Relaxed structures: Mo3Ir

In Mo3Ir, one Ir atom in 8 was replaced by Co, Ni or Au. All runs used one cell of 32 atoms, in which the atoms and the lattice relaxed.

Co substituting for Ir in Mo3Ir (Pm-3n), 1 in 8, spin-polarized, relaxed in PBEsol (VASP):
{"group": "Im-3", "cell": {"a": 9.859}, "sites": [["Co", "2a", 0, 0, 0], ["Ir", "6b", 0, 0, 0.5], ["Ir", "8c", 0.25, 0.25, 0.25], ["Mo", "24g", 0, 0.2456, 0.1237], ["Mo", "24g", 0, 0.2505, 0.3747]]}

Ni substituting for Ir in Mo3Ir (Pm-3n), 1 in 8, relaxed in PBEsol (VASP):
{"group": "Im-3", "cell": {"a": 9.859}, "sites": [["Ir", "6b", 0, 0, 0.5], ["Ir", "8c", 0.25, 0.25, 0.25], ["Mo", "24g", 0, 0.2454, 0.1239], ["Mo", "24g", 0, 0.2505, 0.3747], ["Ni", "2a", 0, 0, 0]]}

Au substituting for Ir in Mo3Ir (Pm-3n), 1 in 8, relaxed in PBEsol (VASP):
{"group": "Im-3", "cell": {"a": 9.898}, "sites": [["Au", "2a", 0, 0, 0], ["Ir", "6b", 0, 0, 0.5], ["Ir", "8c", 0.25, 0.25, 0.25], ["Mo", "24g", 0, 0.2499, 0.375], ["Mo", "24g", 0, 0.2524, 0.1257]]}
